Relaxed structures: SiGe

In SiGe, every Ge atom was replaced by C or Sn. Each began in the structure of SiGe, and the atoms and the lattice relaxed within its symmetry.

SiGe (P3m1), relaxed in LDA (VASP):
{"group": "P3m1", "cell": {"a": 3.898, "c": 9.544}, "sites": [["Ge", "1a", 0, 0, 0.245], ["Ge", "1a", 0, 0, 0.4997], ["Ge", "1c", "2/3", "1/3", 0.5883], ["Si", "1b", "1/3", "2/3", 0.1621], ["Si", "1b", "1/3", "2/3", 0.9166], ["Si", "1c", "2/3", "1/3", 0.8383]]}

SiC (P3m1), unstable to distortion according to a learned potential, relaxed in LDA (VASP):
{"group": "P3m1", "cell": {"a": 2.706, "c": 9.781}, "sites": [["C", "1a", 0, 0, 0.3182], ["C", "1a", 0, 0, 0.4722], ["C", "1c", "2/3", "1/3", 0.5234], ["Si", "1b", "1/3", "2/3", 0.2276], ["Si", "1b", "1/3", "2/3", 0.9859], ["Si", "1c", "2/3", "1/3", 0.7227]]}

SiSn (P3m1), relaxed in LDA (VASP):
{"group": "P3m1", "cell": {"a": 4.178, "c": 10.41}, "sites": [["Si", "1b", "1/3", "2/3", 0.1429], ["Si", "1b", "1/3", "2/3", 0.918], ["Si", "1c", "2/3", "1/3", 0.858], ["Sn", "1a", 0, 0, 0.2264], ["Sn", "1a", 0, 0, 0.4936], ["Sn", "1c", "2/3", "1/3", 0.6111]]}
